In2Ag3Ge2 (C2/m)

This crystal was built from In2Cu3Sn2 (C2/m; itself made from In by substitution) by replacing Cu by Ag, then replacing Sn by Ge.

Structure relaxed by PBE in the program GPAW.

Computing times, on virtual CPUs of a shared server
Method | k-points | One run
PBE (GPAW) | 12×12×2 | 2.3 min on 4 CPUs
r2SCAN (VASP) | 12×12×2 | not given
One run is the wall time to compute the 7-atom cell from scratch, at fixed geometry with those k-points, plus any analysis of its bands, orbitals and charges, which differs between methods.

The density of states is a broadened average over interpolated bands, and can be 20% or more from the value at the Fermi level itself.

The crystal is monoclinic (C2/m). Its primitive cell in extended XYZ format, in Å:
7
Lattice="2.678 -1.6398 -0.0043 2.678 1.6398 -0.0043 -1.7701 0 16.2931" pbc="T T T"
Ag 0.065 0 3.816
Ag 1.793 0 8.142
Ag 3.521 0 12.468
In 1.726 0 14.882
In 1.86 0 1.403
Ge 3.608 0 5.972
Ge -0.022 0 10.312

Property | PBE
Formation energy (eV/atom) | 0.124
Volume per atom (Å³) | 20.44
Density of states at E_F (states/eV per atom) | 0.39

It has no band gap in PBE. Local-orbital LDA in the program CP2K disagrees on the volume per atom, giving 18.78 Å³.

At 0 K, local-orbital LDA in the program CP2K finds no imaginary vibration at the zone centre. The machine-learned potential PET-OMat-S relaxes the crystal into a higher symmetry, or very nearly so. In PBE it is unstable against its elements.